Monoclinic YSc2AlN4 from first principles

This crystal was modelled from YSc2InN4 (C2/m; itself made from ScN by substitution) by replacing In by Al.

We optimised the atoms and lattice with plane-wave PBEsol in VASP, keeping the symmetry. We then ran r2SCAN (VASP) on the result. For comparison we relaxed it with the machine-learned potential PET-MAD-S 1.6.

Computing times, on virtual CPUs of a shared server
Method | k-points | One run
PBEsol (VASP) | 8×8×5 | 3.5 min on 2 CPUs
r2SCAN (VASP) | 8×8×5 | 2.8 min on 6 CPUs
PET-MAD-S 1.6 | n/a | under 1 s on 1 CPU
One run is the wall time to compute the 8-atom cell from scratch, at fixed geometry with those k-points, plus any analysis of its bands, orbitals and charges, which differs between methods.

Property | PBEsol | PET-MAD-S 1.6 | r2SCAN
Band gap (eV) | 0.23 | n/a | 0.73
Formation energy (eV/atom) | −1.698 | −1.819 | n/a
Volume per atom (Å³) | 11.38 | 11.53 | n/a
Bulk modulus (GPa) | n/a | 183 | n/a
Highest TO phonon at Γ (cm⁻¹) | 656 | 675 | n/a

At 0 K, PBEsol finds it unstable, with imaginary vibration at the zone centre (down to 68i cm⁻¹).

The crystal is monoclinic (C2/m). Its primitive cell in JSON:
{"lattice_angstrom": [[5.2617, -1.5854, 0.0241], [5.2617, 1.5854, 0.0241], [-0.9323, 0.0, 5.4533]], "species": ["N", "N", "N", "N", "Sc", "Sc", "Y", "Al"], "fractional": [[0.8805, 0.8805, 0.1073], [0.3691, 0.3691, 0.6386], [0.6309, 0.6309, 0.3614], [0.1195, 0.1195, 0.8927], [0.751, 0.751, 0.7576], [0.249, 0.249, 0.2424], [0.0, 0.0, 0.5], [0.5, 0.5, 0.0]]}

Y has 6 N at 2.31 to 2.33 Å; Sc has 6 N at 2.18 to 2.34 Å; Al has 6 N at 2.17 to 2.23 Å.